Crystal record: NaAsS2 (Pm)

NaAsS2 was derived from NaSbS2 (Pm) by replacing Sb by As.

Method
We optimised the atoms and lattice with plane-wave PBEsol in VASP, keeping the symmetry. We then ran the hybrid HSE06 (VASP) and the hybrid B1WC (VASP) on the result. For comparison we relaxed it with the machine-learned potential PET-OMat-S.

Computing times, on virtual CPUs of a shared Intel Xeon server
Method | k-points | One run
PBEsol (VASP) | 7×7×5 | 26 s on 1 CPU
r2SCAN+rVV10 (VASP) | 7×7×5 | 1.7 min on 1 CPU
B1WC (VASP) | 4×4×3 | 2.6 min on 1 CPU
HSE06 (VASP) | 4×4×3 | 2.9 min on 1 CPU
PET-OMat-S | n/a | under 1 s on 1 CPU
One run is the wall time to compute the 4-atom cell from scratch, at fixed geometry with those k-points, plus any analysis of its bands, orbitals and charges, which differs between methods.

The B1WC k-mesh misses a band edge, which was reached by a step of 0.23 eV along the PBEsol bands. The formation energy's elemental references include the S8 molecule. B1WC is a global hybrid on the Wu-Cohen GGA, made for ferroelectric oxides.

Properties
Property | Method and value
Band gap (eV) | PBEsol gives 0.59, HSE06 gives 0.88, B1WC gives 1.07
Formation energy (eV/atom) | PBEsol gives −0.577, PET-OMat-S gives −0.580
Volume per atom (Å³) | PBEsol gives 21.70, PET-OMat-S gives 23.49
Bulk modulus (GPa) | PBEsol gives 27, PET-OMat-S gives 22
Harmonic-mean electron mass (m_e) | PBEsol gives 0.254
Shear modulus (GPa) | PBEsol gives 13, PET-OMat-S gives 11
Debye temperature from elasticity (K) | PBEsol gives 243, PET-OMat-S gives 231

In PBEsol the gap is nearly direct; the valence edge is mainly S p and As s; the conduction edge is mainly As p and S p. AK13 in the program VASP disagrees on the harmonic-mean electron mass, giving 0.366 m_e.

Stability
At 0 K, PBEsol finds no imaginary vibration at the zone centre.

Structure
Monoclinic, Pm (No. 6), with a = 4.062 Å, b = 3.677 Å, c = 5.823 Å, β = 93.7°
Na 1a (0.995, 0, 0.000)
S 1a (0.941, 0, 0.508), 1b (0.500, 1/2, 0.060)
As 1b (0.560, 1/2, 0.435)

Na has 6 S at 2.76 to 2.98 Å; As has 3 S at 2.18 to 2.42 Å.